Relaxed structures: Sb2As2Se3Te3

One point defect at a time was put into Sb2As2Se3Te3: Sb vacancy (site 1 of 2); Te vacancy (site 1 of 3); Te vacancy (site 2 of 3). The perfect cell has 30 atoms. Its lattice was held, and the atoms relaxed.

Sb2As2Se3Te3 (Cm), relaxed in PBE+D3(BJ) (VASP):
{"group": "Cm", "cell": {"a": 6.971, "b": 4.025, "c": 19.092, "beta": 96.99}, "sites": [["As", "2a", 0.3003, 0.5, 0.3995], ["As", "2a", 0.305, 0, 0.9123], ["Sb", "2a", 0.1937, 0, 0.5824], ["Sb", "2a", 0.1985, 0.5, 0.0951], ["Se", "2a", 0.109, 0, 0.3286], ["Se", "2a", 0.4947, 0, 0.4853], ["Se", "2a", 0.4992, 0.5, 0.9978], ["Te", "2a", 0.1095, 0.5, 0.8287], ["Te", "2a", 0.3929, 0.5, 0.6792], ["Te", "2a", 0.3972, 0, 0.1911]]}

A neutral Sb vacancy (site 1 of 2) in Sb2As2Se3Te3 (Cm), 30-atom cell, relaxed in PBE+D3(BJ) (VASP):
29
Lattice="-6.0371 -3.4855 0 6.0371 -3.4855 0 2.0124 1.1618 18.9497" pbc="T T T"
Se 0.008 -6.959 0.051
Se -2.076 -3.522 0.056
Se 2.026 -3.485 0.051
Sb -4.011 -2.316 1.885
Sb 4.038 -2.316 1.885
Te -0.005 -4.356 3.483
Te -1.763 -1.312 3.483
Te 1.889 -1.233 3.568
Se -2.041 -3.502 6.133
Se 2.026 -3.499 6.13
Se 6.032 -3.467 6.13
As -4.035 -2.341 7.484
As 0.005 -2.321 7.518
As 4.004 -2.324 7.484
Se -0.001 -4.637 9.156
Se -2.004 -1.167 9.156
Se 2.011 -1.163 9.155
Sb -2.007 -3.482 11
Sb 2.015 -3.494 11.018
Sb 6.031 -3.479 11.018
Te -4.014 -2.328 12.86
Te 0.006 -2.32 12.856
Te 4.026 -2.312 12.86
Te -0.004 -4.658 15.79
Te 4.014 -4.645 15.79
Te 1.975 -1.183 15.764
As -1.992 -3.474 17.415
As 2.013 -3.549 17.423
As 5.982 -3.453 17.423

A neutral Te vacancy (site 1 of 3) in Sb2As2Se3Te3 (Cm), 30-atom cell, relaxed in PBE+D3(BJ) (VASP):
29
Lattice="-6.0371 -3.4855 0 6.0371 -3.4855 0 2.0124 1.1618 18.9497" pbc="T T T"
Sb 4.105 -2.277 1.698
Sb -4.002 -2.361 1.81
Sb -0.021 -2.285 1.81
Te -0.02 -4.659 3.604
Te 4 -4.633 3.605
Te 2.013 -1.19 3.605
Se -2.04 -3.501 6.23
Se 1.992 -3.497 6.242
Se -0.027 -0.016 6.23
As -4.02 -2.34 7.593
As -0.012 -2.311 7.593
As 4.003 -2.336 7.576
Se -0.021 -4.66 9.239
Se -2.039 -1.189 9.211
Se 1.976 -1.171 9.211
Sb -2.027 -3.504 11.072
Sb 1.993 -3.497 11.079
Sb 6.014 -3.489 11.072
Te 1.967 -5.811 12.907
Te -0.024 -2.362 12.907
Te 4.015 -2.329 12.916
Te -1.961 -1.167 15.723
Te 2.034 -1.115 15.723
As -1.91 -3.534 17.146
As 6.047 -3.372 17.146
As 2.174 -3.392 17.376
Se 3.955 -2.364 18.823
Se -0.006 -2.303 18.915
Se 2.027 1.146 18.915

A neutral Te vacancy (site 2 of 3) in Sb2As2Se3Te3 (Cm), 30-atom cell, relaxed in PBE+D3(BJ) (VASP):
29
Lattice="-6.0371 -3.4855 0 6.0371 -3.4855 0 2.0124 1.1618 18.9497" pbc="T T T"
Se 2.136 -3.414 0.083
Sb 4.054 -2.306 1.81
Sb 1.772 -5.654 1.919
Sb 0.014 -2.609 1.919
Te -2.04 -1.199 3.581
Te 1.967 -1.168 3.581
Se -1.939 -3.51 6.17
Se 1.977 -3.506 6.169
Se 6.053 -3.41 6.17
As 1.959 -5.776 7.512
As 0.002 -2.387 7.512
As 4.072 -2.296 7.518
Se 0.016 -4.638 9.118
Se 4.047 -4.629 9.199
Se 2.04 -1.151 9.199
Sb -2.02 -3.455 11.01
Sb 2.052 -3.463 11.021
Sb 0.023 -0.022 11.01
Te 4.057 -2.305 12.85
Te 2.031 -5.797 12.86
Te 0.02 -2.314 12.86
Te 0.005 -4.644 15.71
Te 4.018 -4.614 15.737
Te 2.038 -1.184 15.737
As -2.03 -3.431 17.29
As 0.038 -0.043 17.29
As 1.91 -3.545 17.395
Se -0.044 -2.289 18.936
Se 2.02 1.106 18.936
